Relaxed structures: ScS

In ScS, one Sc atom in 16 was replaced by K, Cr or Pd. All runs used one cell of 32 atoms, in which the atoms and the lattice relaxed.

K substituting for Sc in ScS (Fm-3m), 1 in 16, relaxed in r2SCAN (VASP):
{"group": "Im-3m", "cell": {"a": 10.537}, "sites": [["K", "2a", 0, 0, 0], ["S", "8c", 0.25, 0.25, 0.25], ["S", "12d", 0, 0.25, 0.5], ["S", "12e", 0, 0, 0.262], ["Sc", "6b", 0, 0, 0.5], ["Sc", "24h", 0, 0.2539, 0.2539]]}

K substituting for Sc in ScS (Fm-3m), 1 in 16, relaxed in PBEsol (VASP):
{"group": "Im-3m", "cell": {"a": 10.403}, "sites": [["K", "2a", 0, 0, 0], ["S", "8c", 0.25, 0.25, 0.25], ["S", "12d", 0, 0.25, 0.5], ["S", "12e", 0, 0, 0.2613], ["Sc", "6b", 0, 0, 0.5], ["Sc", "24h", 0, 0.2536, 0.2536]]}

Cr substituting for Sc in ScS (Fm-3m), 1 in 16, spin-polarized, relaxed in r2SCAN (VASP):
{"group": "Im-3m", "cell": {"a": 10.44}, "sites": [["Cr", "2a", 0, 0, 0], ["S", "8c", 0.25, 0.25, 0.25], ["S", "12d", 0, 0.25, 0.5], ["S", "12e", 0, 0, 0.2491], ["Sc", "6b", 0, 0, 0.5], ["Sc", "24h", 0, 0.2522, 0.2522]]}

Cr substituting for Sc in ScS (Fm-3m), 1 in 16, spin-polarized, relaxed in PBEsol (VASP):
{"group": "Im-3m", "cell": {"a": 10.296}, "sites": [["Cr", "2a", 0, 0, 0], ["S", "8c", 0.25, 0.25, 0.25], ["S", "12d", 0, 0.25, 0.5], ["S", "12e", 0, 0, 0.2465], ["Sc", "6b", 0, 0, 0.5], ["Sc", "24h", 0, 0.2518, 0.2518]]}

Pd substituting for Sc in ScS (Fm-3m), 1 in 16, relaxed in r2SCAN (VASP):
{"group": "R3m", "cell": {"a": 14.821, "c": 9.068}, "sites": [["Pd", "3a", 0, 0, 0.1188], ["S", "3a", 0, 0, 0.4991], ["S", "9b", 0.09, 0.1801, 0.1605], ["S", "9b", 0.1655, 0.0827, 0.8305], ["S", "9b", 0.1675, 0.335, 0.8271], ["S", "18c", 0.0849, 0.4179, 0.1617], ["Sc", "9b", 0.0836, 0.1673, 0.6635], ["Sc", "9b", 0.1667, 0.0833, 0.3292], ["Sc", "9b", 0.168, 0.3361, 0.3334], ["Sc", "18c", 0.0001, 0.2526, 0.9925]]}

Pd substituting for Sc in ScS (Fm-3m), 1 in 16, relaxed in PBEsol (VASP):
{"group": "R3m", "cell": {"a": 14.625, "c": 8.956}, "sites": [["Pd", "3a", 0, 0, 0.113], ["S", "3a", 0, 0, 0.4981], ["S", "9b", 0.0899, 0.1798, 0.161], ["S", "9b", 0.1631, 0.0815, 0.8322], ["S", "9b", 0.1675, 0.3349, 0.8272], ["S", "18c", 0.0852, 0.4177, 0.1616], ["Sc", "9b", 0.0839, 0.1678, 0.663], ["Sc", "9b", 0.1667, 0.0833, 0.3284], ["Sc", "9b", 0.1684, 0.3368, 0.3352], ["Sc", "18c", 0.0808, 0.4138, 0.6589]]}
